Crystal record: LaAgGa2Al (I-4m2)

The starting structure is a calculated one from the Alexandria database (agm005021329).

Method
The geometry is from r2SCAN (VASP, 450 eV cutoff) under symmetry constraints. Values from PBEsol (VASP), the machine-learned potential SevenNet-0 and SG4 (VASP) follow a separate relaxation.

Computing times, on virtual CPUs of a shared Intel Xeon server
Method | k-points | One run
r2SCAN (VASP) | 9×9×9 | not given
r2SCAN (GPAW) | 9×9×9 | 2.7 min on 8 CPUs
PBEsol (VASP) | 9×9×9 | not given
SG4 (VASP) | 9×9×9 | not given
HSE06 (VASP) | 8×8×8 | not given
SevenNet-0 | n/a | under 1 s on 1 CPU
One run is the wall time to compute the 5-atom cell from scratch, at fixed geometry with those k-points, plus any analysis of its bands, orbitals and charges, which differs between methods. HSE06 (VASP) takes its exact exchange from every second k-point along each axis.

SG4 is a GGA for solids, built on the semiclassical atom's expansion to fourth order. The density of states is a broadened average over interpolated bands, and can be 20% or more from the value at the Fermi level itself.

Structure
The crystal is tetragonal (I-4m2). Its primitive cell in extended XYZ format, in Å:
5
Lattice="4.3022 0 0 0 -4.3022 0 2.1511 2.1511 -5.5186" pbc="T T T"
Al 2.151 0 -2.759
Ga 2.151 -2.151 -1.249
Ga 4.302 0 -4.27
Ag 4.302 -2.151 -2.759
La 0 0 0

Stability
At 0 K, SevenNet-0 finds no imaginary vibration in a supercell of 40 atoms.

Properties
Property | r2SCAN | PBEsol | SevenNet-0 | SG4
Formation energy (eV/atom) | −0.578 | −0.549 | −0.508 | −0.558
Volume per atom (Å³) | 20.43 | 19.87 | 20.96 | 19.86
Bulk modulus (GPa) | n/a | n/a | 72 | n/a
Density of states at E_F (states/eV per atom) | 0.24 | 0.25 | n/a | 0.25

It has no band gap in r2SCAN. It has none in HSE06 either.